Relaxed structures: GaN

One point defect at a time was put into GaN: N vacancy; Ga vacancy; Ga interstitial. The perfect cell has 36 atoms. Its lattice was held, and the atoms relaxed.

A neutral Ga interstitial in GaN (P63mc), 36-atom cell, spin-polarized, relaxed in PBE (VASP):
37
Lattice="4.8284 2.7877 -5.2444 4.8284 -2.7877 5.2444 0 -5.5754 -5.2444" pbc="T T T"
N 4.796 -0.932 -8.579
N 3.189 -3.717 -8.521
N 6.349 -3.626 -8.319
N 1.572 -4.66 -5.937
N 4.811 -4.711 -5.932
N 8.015 -4.649 -5.929
N 3.232 -1.835 -5.921
N 6.492 -1.892 -5.844
N 4.813 1.016 -5.844
Ga 3.21 -3.769 -5.404
Ga 4.891 -0.877 -5.36
Ga 6.41 -3.768 -5.27
N 3.246 -3.81 -3.497
N 4.949 -0.844 -3.423
N 6.409 -3.719 -3.277
Ga 3.306 -1.792 -3.266
N 4.862 -6.469 -3.19
N 8.068 -1.027 -3.075
Ga 4.792 -4.63 -2.662
Ga 8.032 -4.639 -2.677
Ga 1.613 -4.549 -2.615
Ga 6.4 -1.873 -2.622
Ga 4.783 0.927 -2.622
Ga 2.292 -2.378 -1.39
N 4.784 -4.648 -0.692
N 6.359 -1.818 -0.688
Ga 6.375 -3.675 -0.16
Ga 4.788 -6.512 -0.069
Ga 7.976 -0.904 -0.026
Ga 4.81 -0.924 0.087
N 3.151 -1.882 0.202
Ga 3.292 -3.91 0.283
Ga 1.465 -0.746 0.283
N 6.357 -3.623 1.747
Ga 3.2 -1.853 2.528
Ga 4.901 -4.667 2.63
Ga 6.42 -1.875 2.583
